Computed properties of ZrNb2MoS8 (Pmm2)

This crystal was derived from ZrTa2MoS8 (Pmm2; itself made from MoS2 by substitution) by replacing Ta by Nb.

The geometry is from r2SCAN+D3(BJ) (our DFT code, 500 eV cutoff) under symmetry constraints. Values from the hybrid HSE06+D3(BJ) (our DFT code) and rVV10 (our DFT code) follow a separate relaxation.

Computing times, on virtual CPUs of a shared AMD EPYC server
Method | k-points | One run
r2SCAN+D3(BJ) (our DFT code) | 10×3×6 | 3.7 min on 2 CPUs
rVV10 (our DFT code) | 10×3×6 | 2.4 min on 1 CPU
HSE06+D3(BJ) (our DFT code) | 10×3×6 | 2.1 min on 12 CPUs
PBEsol+DMFT (w2dynamics) | 10×6×4 | not given
One run is the wall time to compute the 12-atom cell from scratch, at fixed geometry with those k-points, plus any analysis of its bands, orbitals and charges, which differs between methods. DMFT's k-points and times are for primitive cells, which can have fewer atoms, and one run covers its bands and all the iterations of its loop.

The formation energy's elemental references include the S8 molecule. HSE06+D3(BJ) (our DFT code): In tests on layered crystals, this functional made a layer's own lattice about 1% too small, and put the layers about 3% too close. HSE06+D3(BJ) tends to make a metal's bands too wide and its moments too large, so a GGA is often nearer to measurement. The density of states is a broadened average over interpolated bands, and can be 20% or more from the value at the Fermi level itself. The spins were started parallel, and another order may lie lower.

The crystal is orthorhombic (Pmm2). Its primitive cell in extended XYZ format, in Å:
12
Lattice="3.3454 0 0 0 12.2385 0 0 0 5.8273" pbc="T T T"
S 1.673 4.593 4.892
S 0 1.555 3.926
S 1.673 7.646 4.892
S 0 10.683 3.926
S 0 4.625 1.917
S 1.673 1.623 0.918
S 0 7.614 1.917
S 1.673 10.616 0.918
Zr 0 0 1.885
Mo 1.673 6.119 0.958
Nb 1.673 0 4.899
Nb 0 6.119 3.916

Property | r2SCAN+D3(BJ) | HSE06+D3(BJ) | rVV10
Formation energy (eV/atom) | −1.277 | −1.261 | −1.158
Spin moment per atom (μB) | 0.07 | 0.06 | 0.08
Volume per atom (Å³) | 19.88 | 18.61 | 20.41
Bulk modulus (GPa) | 51 | n/a | 50
Density of states within 0.4 eV of E_F (states/eV per atom) | 0.39 | 0.22 | 0.51
Shear modulus (GPa) | 26 | n/a | 22

It has no band gap in r2SCAN+D3(BJ), and the states at the Fermi level are mainly Nb d and S p. It has none in HSE06+D3(BJ) either. In VASP, rVV10 converged to another spin state. Dynamical mean-field theory (PBEsol+DMFT in w2dynamics; U = 3.2 eV and J = 0.53 eV on Mo d; U = 3 eV and J = 0.48 eV on Nb d; a static U of 3 eV on S p) describes the paramagnet at 600 K. Such results depend on U and J, and some true Mott insulators stay metals. The paramagnet is a Fermi liquid. It has a mass enhancement of 1.2 and no large unscreened d moment.

At 0 K, rVV10 finds no imaginary vibration at the zone centre.